Relaxed structures: Ti3AlC

In Ti3AlC, one Ti atom in 21 was replaced by Cd, Pb or Bi. All runs used one cell of 35 atoms, in which the atoms and the lattice relaxed.

Cd substituting for Ti in Ti3AlC (R-3m), 1 in 21, relaxed in r2SCAN:
35
Lattice="4.1948 -4.1735 -4.1712 -4.1971 -0.0005 -8.3443 -0.0008 8.3461 -4.1713" pbc="T T T"
Ti 0.003 2.08 -14.62
Al -0.002 0.032 -12.557
Ti -2.063 2.083 -12.517
Al -0.003 4.14 -12.474
Ti -2.071 6.263 -12.507
Cd -0.002 -2.087 -10.43
Ti -2.078 0.007 -10.422
Ti 2.059 0.009 -10.424
C -2.104 2.087 -10.432
Ti -0.008 2.091 -10.41
C 2.079 2.084 -10.429
Ti -2.1 4.173 -10.43
Ti 2.087 4.172 -10.427
C -2.095 6.258 -10.427
Ti -0.003 6.257 -10.403
Ti -2.128 2.082 -8.352
Ti 2.062 -2.088 -8.334
Al 0.005 0.041 -8.296
Ti 2.096 2.086 -8.343
Al -0.006 4.172 -8.34
Ti -2.137 6.262 -8.342
C 2.097 -2.087 -6.257
Ti -2.121 -0.008 -6.266
Ti 2.106 0 -6.26
C -2.022 2.088 -6.258
C 2.114 2.088 -6.257
Ti 2.133 4.163 -6.262
Ti -0.036 6.25 -6.282
C 2.02 6.257 -6.257
Ti 0.034 2.096 -6.233
Ti 2.131 -2.086 -4.18
Al -0.001 0 -4.172
Al 0.003 4.174 -4.174
Al -0.007 8.304 -4.219
Ti 0.001 2.089 -2.112

Cd substituting for Ti in Ti3AlC (R-3m), 1 in 21, relaxed in PBEsol:
35
Lattice="4.1645 -4.1482 -4.1459 -4.1667 -0.0008 -8.2932 -0.0007 8.2952 -4.1454" pbc="T T T"
Ti 0.003 2.065 -14.534
Al -0.002 0.032 -12.481
Ti -2.046 2.071 -12.44
Al -0.002 4.114 -12.396
Ti -2.055 6.226 -12.429
Cd -0.002 -2.075 -10.366
Ti -2.063 0.008 -10.358
Ti 2.044 0.01 -10.359
C -2.089 2.074 -10.368
C 2.064 2.072 -10.365
Ti -2.084 4.147 -10.365
Ti 2.073 4.147 -10.363
C -2.08 6.219 -10.363
Ti -0.008 2.08 -10.343
Ti -0.003 6.218 -10.332
Ti 2.046 -2.075 -8.282
Ti -2.114 2.068 -8.302
Ti 2.081 2.073 -8.292
Al -0.006 4.145 -8.288
Ti -2.123 6.223 -8.29
Al 0.004 0.043 -8.241
C 2.082 -2.075 -6.219
Ti -2.105 -0.009 -6.228
Ti 2.09 0 -6.221
C -2.012 2.075 -6.22
Ti 0.031 2.088 -6.192
C 2.098 2.074 -6.219
Ti 2.118 4.136 -6.224
Ti -0.034 6.207 -6.246
C 2.01 6.219 -6.218
Ti 2.117 -2.074 -4.156
Al 0.004 4.149 -4.15
Al -0.006 8.251 -4.196
Al -0.001 0 -4.146
Ti 0.001 2.077 -2.105

Cd substituting for Ti in Ti3AlC (R-3m), 1 in 21, relaxed in HSE06:
35
Lattice="4.1762 -4.1526 -4.1505 -4.1797 -0.0013 -8.3032 -0.0011 8.3034 -4.1498" pbc="T T T"
Ti 0.001 2.071 -14.537
Al -0.003 0.029 -12.496
Ti -2.053 2.069 -12.456
Al -0.004 4.12 -12.41
Ti -2.064 6.233 -12.442
Cd -0.003 -2.078 -10.378
Ti -2.07 0.007 -10.369
Ti 2.047 0.01 -10.374
C -2.096 2.076 -10.382
Ti -0.008 2.077 -10.368
C 2.068 2.073 -10.375
Ti -2.092 4.15 -10.378
Ti 2.075 4.151 -10.375
C -2.087 6.225 -10.373
Ti -0.004 6.224 -10.358
Ti 2.052 -2.078 -8.292
Al 0.006 0.044 -8.253
Ti -2.119 2.068 -8.313
Ti 2.086 2.075 -8.301
Al -0.006 4.151 -8.299
Ti -2.13 6.232 -8.299
Ti -0.039 6.222 -6.253
C 2.087 -2.077 -6.226
Ti -2.112 -0.009 -6.236
Ti 2.098 -0.001 -6.227
C -2.011 2.079 -6.227
Ti 0.036 2.08 -6.199
C 2.104 2.077 -6.227
Ti 2.126 4.14 -6.228
C 2.008 6.223 -6.225
Ti 2.121 -2.076 -4.161
Al -0.001 -0.001 -4.151
Al 0.002 4.151 -4.153
Al -0.009 8.259 -4.199
Ti 0.001 2.078 -2.094

Cd substituting for Ti in Ti3AlC (R-3m), 1 in 21, relaxed in HSE03:
35
Lattice="4.1794 -4.1559 -4.1538 -4.183 -0.001 -8.3101 -0.001 8.3105 -4.1536" pbc="T T T"
Ti 0.002 2.074 -14.551
Al -0.003 0.031 -12.506
Ti -2.057 2.072 -12.465
Ti -2.067 6.237 -12.453
Al -0.004 4.122 -12.42
Cd -0.003 -2.079 -10.386
Ti -2.074 0.007 -10.378
Ti 2.052 0.01 -10.383
C -2.098 2.078 -10.39
Ti -0.009 2.078 -10.375
C 2.069 2.075 -10.384
Ti -2.093 4.154 -10.386
Ti 2.077 4.154 -10.384
C -2.089 6.231 -10.383
Ti -0.004 6.23 -10.367
Ti 2.056 -2.08 -8.299
Al 0.006 0.044 -8.26
Ti -2.119 2.071 -8.319
Ti 2.088 2.077 -8.308
Al -0.006 4.154 -8.307
Ti -2.129 6.236 -8.307
Ti -0.039 6.226 -6.257
C 2.089 -2.078 -6.231
Ti -2.112 -0.009 -6.241
Ti 2.099 -0.001 -6.232
C -2.013 2.081 -6.232
Ti 0.036 2.083 -6.205
C 2.107 2.079 -6.232
Ti 2.125 4.144 -6.234
C 2.01 6.229 -6.23
Ti 2.121 -2.077 -4.164
Al -0.001 0 -4.154
Al 0.002 4.155 -4.156
Al -0.009 8.266 -4.202
Ti 0 2.08 -2.096

Pb substituting for Ti in Ti3AlC (R-3m), 1 in 21, relaxed in r2SCAN:
35
Lattice="4.2143 -4.1841 -4.1765 -4.2274 -0.0046 -8.3616 -0.0019 8.365 -4.1753" pbc="T T T"
Ti 0.02 2.052 -14.698
Al -0.017 0.048 -12.617
Ti -2.002 2.09 -12.539
Al -0.006 4.125 -12.454
Ti -2.046 6.267 -12.522
C -2.141 2.092 -10.455
Pb -0.011 -2.096 -10.448
Ti -2.097 0.011 -10.423
Ti 2.003 0.006 -10.428
Ti -0.043 2.121 -10.373
C 2.043 2.088 -10.444
Ti -2.119 4.178 -10.447
Ti 2.094 4.181 -10.436
C -2.096 6.265 -10.439
Ti -0.005 6.265 -10.349
Ti -2.192 2.089 -8.373
Ti 2.102 2.089 -8.355
Ti -2.235 6.267 -8.355
Ti 2.022 -2.105 -8.342
Al 0.003 0.078 -8.265
Al -0.018 4.175 -8.339
C 2.103 -2.094 -6.267
Ti -2.138 -0.019 -6.296
Ti 2.11 -0.003 -6.273
C -1.902 2.083 -6.269
C 2.161 2.089 -6.265
Ti 2.202 4.172 -6.282
Ti -0.107 6.215 -6.322
C 1.892 6.278 -6.263
Ti 0.097 2.146 -6.21
Al -0.013 8.284 -4.267
Ti 2.184 -2.083 -4.192
Al -0.004 -0.002 -4.179
Al 0.009 4.186 -4.194
Ti -0.005 2.097 -2.184

Pb substituting for Ti in Ti3AlC (R-3m), 1 in 21, relaxed in PBEsol:
35
Lattice="4.1861 -4.1572 -4.1505 -4.1972 -0.0056 -8.3066 -0.0006 8.3107 -4.1475" pbc="T T T"
Ti 0.019 2.041 -14.597
Al -0.014 0.05 -12.538
Ti -1.999 2.077 -12.459
Al -0.004 4.093 -12.37
Ti -2.036 6.229 -12.436
Pb -0.009 -2.083 -10.38
Ti -2.081 0.012 -10.363
Ti 1.998 0.01 -10.362
C -2.122 2.078 -10.389
C 2.037 2.076 -10.375
Ti -2.102 4.15 -10.379
Ti 2.079 4.153 -10.371
C -2.082 6.223 -10.369
Ti -0.037 2.103 -10.311
Ti -0.003 6.225 -10.283
Ti 2.012 -2.085 -8.287
Ti -2.168 2.072 -8.322
Ti 2.09 2.075 -8.301
Al -0.017 4.146 -8.284
Ti -2.205 6.224 -8.298
Al 0 0.083 -8.204
Ti -0.094 6.174 -6.284
C 2.09 -2.081 -6.227
Ti -2.122 -0.021 -6.247
Ti 2.1 -0.004 -6.23
C -1.912 2.07 -6.232
Ti 0.086 2.133 -6.166
C 2.142 2.073 -6.226
Ti 2.181 4.14 -6.24
C 1.905 6.236 -6.219
Ti 2.168 -2.077 -4.167
Al -0.003 -0.002 -4.152
Al 0.01 4.161 -4.167
Al -0.007 8.224 -4.247
Ti -0.004 2.081 -2.168

Pb substituting for Ti in Ti3AlC (R-3m), 1 in 21, relaxed in HSE06:
35
Lattice="4.1884 -4.1619 -4.155 -4.2089 -0.0057 -8.325 -0.0009 8.3242 -4.1563" pbc="T T T"
Ti 0.017 2.038 -14.633
Al -0.021 0.046 -12.565
Ti -1.98 2.078 -12.484
Ti -2.032 6.237 -12.464
Al -0.012 4.108 -12.39
Pb -0.016 -2.085 -10.399
Ti -2.08 0.007 -10.368
Ti 1.978 0.009 -10.381
C -2.138 2.08 -10.411
C 2.025 2.082 -10.393
Ti -2.111 4.158 -10.4
Ti 2.086 4.162 -10.388
C -2.084 6.235 -10.389
Ti -0.051 2.115 -10.322
Ti -0.007 6.235 -10.301
Ti 1.998 -2.1 -8.304
Ti -2.19 2.079 -8.336
Ti 2.088 2.08 -8.315
Al -0.022 4.157 -8.299
Ti -2.242 6.238 -8.316
Al 0 0.082 -8.224
Ti -2.14 -0.015 -6.276
Ti -0.116 6.187 -6.297
C 2.088 -2.083 -6.237
Ti 2.09 -0.003 -6.242
C -1.887 2.082 -6.242
Ti 0.103 2.134 -6.178
C 2.151 2.077 -6.237
Ti 2.198 4.15 -6.25
C 1.874 6.239 -6.233
Al -0.013 8.239 -4.251
Ti 2.178 -2.065 -4.17
Al -0.006 -0.002 -4.159
Al 0.009 4.164 -4.177
Ti -0.006 2.086 -2.175

Pb substituting for Ti in Ti3AlC (R-3m), 1 in 21, relaxed in HSE03:
35
Lattice="4.193 -4.1656 -4.1586 -4.2123 -0.0058 -8.331 -0.0006 8.3314 -4.1594" pbc="T T T"
Ti 0.018 2.043 -14.642
Al -0.021 0.047 -12.573
Ti -1.986 2.08 -12.493
Ti -2.034 6.242 -12.473
Al -0.01 4.11 -12.401
Pb -0.015 -2.087 -10.407
Ti -2.088 0.008 -10.377
Ti 1.985 0.008 -10.388
C -2.138 2.082 -10.418
C 2.027 2.082 -10.402
Ti -2.112 4.161 -10.408
Ti 2.087 4.165 -10.395
C -2.086 6.24 -10.398
Ti -0.049 2.114 -10.332
Ti -0.006 6.24 -10.31
Ti 2.006 -2.1 -8.31
Ti -2.19 2.081 -8.342
Ti 2.091 2.081 -8.322
Al -0.021 4.159 -8.306
Ti -2.238 6.242 -8.323
Al 0.001 0.082 -8.231
Ti -2.135 -0.017 -6.279
Ti 2.196 4.154 -6.255
Ti -0.115 6.191 -6.301
C 2.091 -2.084 -6.242
Ti 2.094 -0.003 -6.248
C -1.89 2.08 -6.246
Ti 0.103 2.137 -6.184
C 2.154 2.08 -6.241
C 1.878 6.248 -6.239
Al -0.013 8.246 -4.253
Ti 2.176 -2.068 -4.174
Al -0.006 -0.002 -4.163
Al 0.009 4.169 -4.178
Ti -0.006 2.088 -2.175

Bi substituting for Ti in Ti3AlC (R-3m), 1 in 21, relaxed in r2SCAN:
35
Lattice="4.2341 -4.1899 -4.1808 -4.251 0.0016 -8.3804 -0.0128 8.3712 -4.1852" pbc="T T T"
Ti 0.013 2.086 -14.709
Al -0.028 0.063 -12.647
Ti -2.051 2.099 -12.565
Al -0.014 4.118 -12.473
Ti -2.104 6.282 -12.549
Bi -0.015 -2.095 -10.467
Ti -2.164 0.022 -10.457
Ti 2.03 0 -10.455
C -2.162 2.103 -10.478
C 2.029 2.088 -10.462
Ti -2.139 4.186 -10.47
Ti 2.098 4.181 -10.464
C -2.115 6.268 -10.462
Ti -0.056 2.095 -10.411
Ti -0.014 6.267 -10.42
Ti 2.083 -2.108 -8.353
Ti -2.173 2.089 -8.391
Ti 2.104 2.09 -8.37
Al -0.026 4.182 -8.37
Ti -2.226 6.272 -8.374
Al 0.007 0.08 -8.282
C 2.11 -2.096 -6.277
Ti -2.101 -0.021 -6.297
Ti 2.11 -0.001 -6.276
C -1.883 2.072 -6.28
C 2.18 2.091 -6.277
Ti 2.179 4.18 -6.285
Ti -0.134 6.214 -6.322
C 1.857 6.298 -6.279
Ti 0.108 2.156 -6.237
Al -0.033 8.29 -4.277
Ti 2.138 -2.083 -4.201
Al -0.007 -0.001 -4.187
Al 0 4.188 -4.189
Ti -0.012 2.103 -2.139

Bi substituting for Ti in Ti3AlC (R-3m), 1 in 21, relaxed in PBEsol:
35
Lattice="4.2133 -4.1627 -4.1528 -4.2288 0.0032 -8.3244 -0.0155 8.3143 -4.1574" pbc="T T T"
Ti 0.014 2.079 -14.604
Al -0.031 0.067 -12.566
Ti -2.053 2.088 -12.481
Ti -2.106 6.247 -12.465
Al -0.014 4.087 -12.387
Bi -0.014 -2.08 -10.397
Ti -2.171 0.023 -10.394
Ti 2.026 -0.002 -10.388
C -2.152 2.091 -10.407
C 2.013 2.072 -10.392
Ti -2.129 4.158 -10.4
Ti 2.084 4.151 -10.395
C -2.105 6.225 -10.392
Ti -0.014 6.222 -10.357
Ti -0.058 2.075 -10.348
Ti 2.092 -2.09 -8.297
Ti -2.152 2.069 -8.335
Ti 2.092 2.075 -8.314
Al -0.029 4.15 -8.317
Ti -2.205 6.228 -8.318
Al 0.007 0.084 -8.22
Ti -0.14 6.167 -6.281
C 2.1 -2.082 -6.235
Ti -2.071 -0.021 -6.248
Ti 2.1 -0.001 -6.233
C -1.878 2.058 -6.237
Ti 0.111 2.146 -6.194
C 2.172 2.078 -6.236
Ti 2.158 4.152 -6.24
C 1.849 6.255 -6.238
Al -0.036 8.229 -4.255
Ti 2.108 -2.074 -4.173
Al -0.007 -0.001 -4.159
Al 0 4.163 -4.158
Ti -0.015 2.091 -2.118

Bi substituting for Ti in Ti3AlC (R-3m), 1 in 21, relaxed in HSE06:
35
Lattice="4.1981 -4.1651 -4.1586 -4.2292 -0.0036 -8.3452 -0.0055 8.3319 -4.1662" pbc="T T T"
Ti 0.007 2.073 -14.647
Al -0.032 0.064 -12.599
Ti -2.029 2.079 -12.51
Ti -2.075 6.247 -12.492
Al -0.024 4.097 -12.407
Bi -0.025 -2.085 -10.42
Ti -2.135 0.015 -10.404
Ti 1.995 0.007 -10.406
C -2.156 2.089 -10.433
Ti -0.063 2.088 -10.358
C 2.012 2.084 -10.412
Ti -2.127 4.163 -10.423
Ti 2.09 4.165 -10.415
C -2.098 6.237 -10.414
Ti -0.015 6.242 -10.367
Ti -2.179 2.079 -8.355
Ti 2.029 -2.101 -8.315
Ti 2.087 2.083 -8.33
Al -0.026 4.165 -8.333
Ti -2.224 6.247 -8.337
Al 0.001 0.088 -8.239
Ti -2.113 -0.02 -6.276
C -1.871 2.065 -6.256
Ti 2.178 4.158 -6.254
Ti -0.13 6.182 -6.299
C 2.089 -2.083 -6.247
Ti 2.083 0 -6.245
Ti 0.105 2.148 -6.202
C 2.162 2.081 -6.249
C 1.846 6.265 -6.245
Al -0.025 8.242 -4.262
Ti 2.15 -2.065 -4.179
Al -0.01 -0.001 -4.168
Al 0.001 4.165 -4.168
Ti -0.009 2.089 -2.135

Bi substituting for Ti in Ti3AlC (R-3m), 1 in 21, relaxed in HSE03:
35
Lattice="4.2058 -4.17 -4.1631 -4.2327 -0.0025 -8.351 -0.0073 8.3385 -4.1692" pbc="T T T"
Ti 0.009 2.077 -14.656
Al -0.031 0.064 -12.607
Ti -2.034 2.084 -12.519
Ti -2.082 6.254 -12.502
Al -0.02 4.101 -12.419
Bi -0.022 -2.087 -10.428
Ti -2.144 0.016 -10.414
Ti 2.006 0.004 -10.415
C -2.156 2.091 -10.44
Ti -0.061 2.088 -10.369
C 2.015 2.084 -10.421
Ti -2.129 4.167 -10.431
Ti 2.09 4.167 -10.423
C -2.102 6.243 -10.422
Ti -0.014 6.246 -10.377
Ti -2.175 2.08 -8.361
Ti 2.045 -2.102 -8.321
Ti 2.09 2.083 -8.337
Al -0.026 4.167 -8.34
Ti -2.223 6.25 -8.343
Al 0.003 0.086 -8.246
C 2.094 -2.086 -6.253
Ti -2.106 -0.02 -6.279
Ti 2.091 0 -6.251
C -1.874 2.066 -6.259
C 2.166 2.083 -6.254
Ti 2.175 4.162 -6.259
Ti -0.132 6.188 -6.303
C 1.849 6.27 -6.252
Ti 0.107 2.148 -6.208
Al -0.028 8.25 -4.265
Ti 2.143 -2.069 -4.184
Al -0.009 -0.001 -4.171
Al 0.002 4.169 -4.171
Ti -0.011 2.091 -2.134
